Computed properties of Ir2I5Br (Cm)

Ir2I5Br was derived from RuI3 (C2/m) by replacing Ru by Ir, then replacing 16.7% of the I by Br in an ordered pattern.

Method
We optimised the atoms and lattice with plane-wave r2SCAN+rVV10 in our DFT code, keeping the symmetry. We then ran the hybrid HSE06 (our DFT code) on the result. For comparison we relaxed it with rVV10 (our DFT code).

Computing times, on virtual CPUs of a shared AMD EPYC server
Method | k-points | One run
r2SCAN+rVV10 (our DFT code) | 4×4×4 | 80 s on 1 CPU
r2SCAN+rVV10 (VASP) | 4×4×4 | not given
rVV10 (our DFT code) | 4×4×4 | 51 s on 1 CPU
r2SCAN+rVV10 (our DFT code, second run) | 4×4×4 | 49 s on 1 CPU
TASK (GPAW) | 4×4×4 | not given
RS-DDH+SOC (our DFT code) | 3×3×2 | 3 min on 4 CPUs
HSE06 (our DFT code) | 3×3×3 | 64 s on 2 CPUs
One run is the wall time to compute the 8-atom cell from scratch, at fixed geometry with those k-points, plus any analysis of its bands, orbitals and charges, which differs between methods. One run of RS-DDH+SOC (our DFT code) leaves out the run for its permittivity. Semilocal runs correct the energies, forces and stresses of HSE06 (our DFT code) for a coarse k-mesh, and a single run's time leaves them out.

Spin-orbit coupling is left out of the properties listed below, though the crystal holds I and Ir. The formation energy's elemental references include the Br2 molecule and the I2 molecule. The HSE06 k-mesh is coarse, which can put its gap about 0.05 eV off.

Properties
Property | r2SCAN+rVV10 | HSE06 | rVV10
Band gap (eV) | 1.42 | 2.26 | 1.00
Formation energy (eV/atom) | −0.516 | n/a | −0.511
Volume per atom (Å³) | 31.85 | n/a | 32.62
Bulk modulus (GPa) | n/a | n/a | 25
Harmonic-mean electron mass (m_e) | n/a | n/a | 0.770

In r2SCAN+rVV10 the gap is indirect; the valence edge is mainly I p and Ir d.

Stability
At 0 K, rVV10 finds no imaginary vibration at the zone centre. Its r2SCAN+rVV10 energy of mixing from IrI3 and IrBr3 in the C2/m structure is +5 meV/atom.

Structure
data_Ir2I5Br
_symmetry_space_group_name_H-M 'Cm'
_symmetry_Int_Tables_number 8
_cell_length_a 6.797
_cell_length_b 11.61
_cell_length_c 6.803
_cell_angle_alpha 90
_cell_angle_beta 108.36
_cell_angle_gamma 90
loop_
_atom_site_label
_atom_site_fract_x
_atom_site_fract_y
_atom_site_fract_z
Ir1 0.0007 0.1655 0.0007
Br1 0.2052 0 0.2165
I1 0.7757 0 0.7627
I2 0.2573 0.1736 0.7746
I3 0.2516 0.3231 0.235